Relaxed structures: InGaN2

A uniaxial stress strained InGaN2 along [100]. Positive strain is tensile. Indices refer to the conventional cell of the ordered crystal (Cm). The atoms and the rest of the lattice relaxed, so that the only stress is the imposed one.

InGaN2 (Cm), -1.6% uniaxial strain along [100], relaxed in PBE (VASP):
{"group": "Cm", "cell": {"a": 12.289, "b": 3.402, "c": 5.905, "beta": 117.16}, "sites": [["Ga", "2a", 0.0031, 0.5, 0.8382], ["Ga", "2a", 0.245, 0, 0.9067], ["In", "2a", 0.2534, 0.5, 0.4216], ["In", "2a", 0.4942, 0.5, 0.3236], ["N", "2a", 0.1873, 0.5, 0.0066], ["N", "2a", 0.1891, 0, 0.5409], ["N", "2a", 0.4276, 0, 0.0728], ["N", "2a", 0.4505, 0.5, 0.6398]]}

InGaN2 (Cm), -0.8% uniaxial strain along [100], relaxed in PBE (VASP):
{"group": "Cm", "cell": {"a": 12.389, "b": 3.396, "c": 5.908, "beta": 117.5}, "sites": [["Ga", "2a", 0.2549, 0.5, 0.093], ["Ga", "2a", 0.4968, 0, 0.1612], ["In", "2a", 0.0056, 0, 0.6757], ["In", "2a", 0.2463, 0, 0.5776], ["N", "2a", 0.0497, 0, 0.361], ["N", "2a", 0.0727, 0.5, 0.9282], ["N", "2a", 0.3112, 0.5, 0.4597], ["N", "2a", 0.3129, 0, 0.9936]]}

InGaN2 (Cm), +0.8% uniaxial strain along [100], relaxed in PBE (VASP):
{"group": "Cm", "cell": {"a": 12.56, "b": 3.384, "c": 5.914, "beta": 117.93}, "sites": [["Ga", "2a", 0.0035, 0.5, 0.1672], ["Ga", "2a", 0.2454, 0, 0.5832], ["In", "2a", 0.2543, 0.5, 0.0847], ["In", "2a", 0.495, 0.5, 0.6642], ["N", "2a", 0.1868, 0.5, 0.3677], ["N", "2a", 0.1883, 0, 0.8373], ["N", "2a", 0.4268, 0, 0.7836], ["N", "2a", 0.4498, 0.5, 0.2621]]}

InGaN2 (Cm), +1.6% uniaxial strain along [100], relaxed in PBE (VASP):
{"group": "Cm", "cell": {"a": 12.557, "b": 3.379, "c": 5.916, "beta": 117.38}, "sites": [["Ga", "2a", 0.0037, 0.5, 0.167], ["Ga", "2a", 0.2456, 0, 0.5832], ["In", "2a", 0.2546, 0.5, 0.0844], ["In", "2a", 0.4953, 0.5, 0.6641], ["N", "2a", 0.1867, 0.5, 0.3677], ["N", "2a", 0.188, 0, 0.8374], ["N", "2a", 0.4266, 0, 0.784], ["N", "2a", 0.4496, 0.5, 0.2623]]}

InGaN2 (Cm), +1.6% uniaxial strain along [100], other dimensions held, relaxed in PBE (VASP):
{"group": "Cm", "cell": {"a": 12.625, "b": 3.39, "c": 5.932, "beta": 117.68}, "sites": [["Ga", "2a", 0.0035, 0.5, 0.1671], ["Ga", "2a", 0.2456, 0, 0.5834], ["In", "2a", 0.2545, 0.5, 0.0847], ["In", "2a", 0.4954, 0.5, 0.6645], ["N", "2a", 0.1865, 0.5, 0.3674], ["N", "2a", 0.1882, 0, 0.8373], ["N", "2a", 0.4267, 0, 0.7835], ["N", "2a", 0.4495, 0.5, 0.2621]]}
